Relaxed structures: V2O5

One point defect at a time was put into V2O5: V vacancy (9-fold site); V vacancy (4-fold site); O interstitial. The perfect cell has 28 atoms. Its lattice was held, and the atoms relaxed.

A neutral V vacancy (9-fold site) in V2O5 (P21/m), 28-atom cell, spin-polarized, relaxed in PBE+D3(BJ) (VASP):
27
Lattice="0 -7.1179 0 6.3082 -3.5589 0.0126 -0.0035 3.5589 7.2259" pbc="T T T"
O 5.467 -9.787 0.255
O 5.41 -6.228 0.461
V 4.99 -8.065 0.623
V 4.99 -4.392 0.623
O 3.499 -8.067 1.302
O 3.499 -4.389 1.302
O 1.643 -2.669 1.328
O 1.714 -6.228 1.373
V 1.586 -4.393 2.02
V 1.586 -0.945 2.02
O 6.1 -7.993 2.094
O 6.1 -4.464 2.094
O 1.967 -4.391 3.556
O 1.967 -0.947 3.556
O 4.214 -2.669 3.658
O 5.165 -6.228 4.235
O 0.025 -2.669 4.604
O 0.207 0.89 5.014
V 4.678 -2.669 5.184
O 2.728 0.89 5.842
O 2.615 -2.669 5.912
O 4.592 -4.241 6.054
O 4.592 -1.097 6.054
V 1.253 0.89 6.421
V 1.261 -2.669 6.789
O 0.864 -0.911 6.867
O 0.864 2.69 6.867

A neutral O interstitial in V2O5 (P21/m), 28-atom cell, relaxed in PBE+D3(BJ) (VASP):
29
Lattice="0 -7.1179 0 6.3082 -3.5589 0.0126 -0.0035 3.5589 7.2259" pbc="T T T"
O 5.329 -6.228 0.147
O 5.391 -9.787 0.406
V 5.048 -8.014 0.751
V 5.048 -4.442 0.751
O 3.51 -7.964 1.325
O 3.51 -4.492 1.326
O 1.697 -2.669 1.416
O 1.586 -6.228 1.454
V 1.606 -4.443 2.04
V 1.606 -0.896 2.04
O 6.063 -7.878 2.155
O 6.063 -4.578 2.155
O 1.939 -4.463 3.587
O 1.94 -0.877 3.587
O 4.335 -6.228 3.762
O 4.321 -3.372 3.768
O 4.323 -1.966 3.767
O 0.256 0.89 5.135
O 0.299 -2.669 5.167
V 4.735 -6.228 5.294
V 4.758 -2.669 5.37
O 4.724 -4.515 5.972
O 2.848 -2.669 6.027
O 4.724 -0.823 5.972
O 2.794 0.889 5.981
V 1.294 -2.669 6.576
V 1.275 0.89 6.569
O 0.966 -0.89 7.036
O 0.966 2.669 7.036
